Relaxed structures: Bi2Te5

In Bi2Te5, every Te atom was replaced by S or Se. Each began in the structure of Bi2Te5, and the atoms and the lattice relaxed within its symmetry.

Bi2Te5 (C2/m), relaxed in rVV10 (our DFT code):
{"group": "C2/m", "cell": {"a": 14.769, "b": 4.394, "c": 9.812, "beta": 126.2}, "sites": [["Bi", "4i", 0.2042, 0.5, 0.8255], ["Te", "2a", 0, 0, 0], ["Te", "4i", 0.0301, 0.5, 0.2487], ["Te", "4i", 0.1636, 0, 0.5897]]}

Bi2Te5 (C2/m), relaxed in LDA (VASP):
{"group": "C2/m", "cell": {"a": 14.443, "b": 4.276, "c": 9.559, "beta": 128.72}, "sites": [["Bi", "4i", 0.2086, 0.5, 0.8314], ["Te", "2a", 0, 0, 0], ["Te", "4i", 0.0338, 0.5, 0.2547], ["Te", "4i", 0.1588, 0, 0.5813]]}

Bi2Te5 (C2/m), relaxed in vdW-DF2 (VASP):
{"group": "C2/m", "cell": {"a": 15.146, "b": 4.47, "c": 10.188, "beta": 120.97}, "sites": [["Bi", "4i", 0.1948, 0.5, 0.8177], ["Te", "2a", 0, 0, 0], ["Te", "4i", 0.0257, 0.5, 0.2388], ["Te", "4i", 0.1715, 0, 0.6041]]}

Bi2Se5 (C2/m), unstable to distortion according to a learned potential, relaxed in rVV10 (our DFT code):
{"group": "C2/m", "cell": {"a": 13.533, "b": 4.005, "c": 8.948, "beta": 120.34}, "sites": [["Bi", "4i", 0.1968, 0.5, 0.8017], ["Se", "2a", 0, 0, 0], ["Se", "4i", 0.0217, 0.5, 0.2269], ["Se", "4i", 0.1608, 0, 0.5719]]}

Bi2Se5 (C2/m), unstable to distortion according to a learned potential, relaxed in LDA (VASP):
{"group": "C2/m", "cell": {"a": 13.321, "b": 3.903, "c": 8.654, "beta": 125.09}, "sites": [["Bi", "4i", 0.2067, 0.5, 0.8065], ["Se", "2a", 0, 0, 0], ["Se", "4i", 0.0203, 0.5, 0.2298], ["Se", "4i", 0.1516, 0, 0.5543]]}
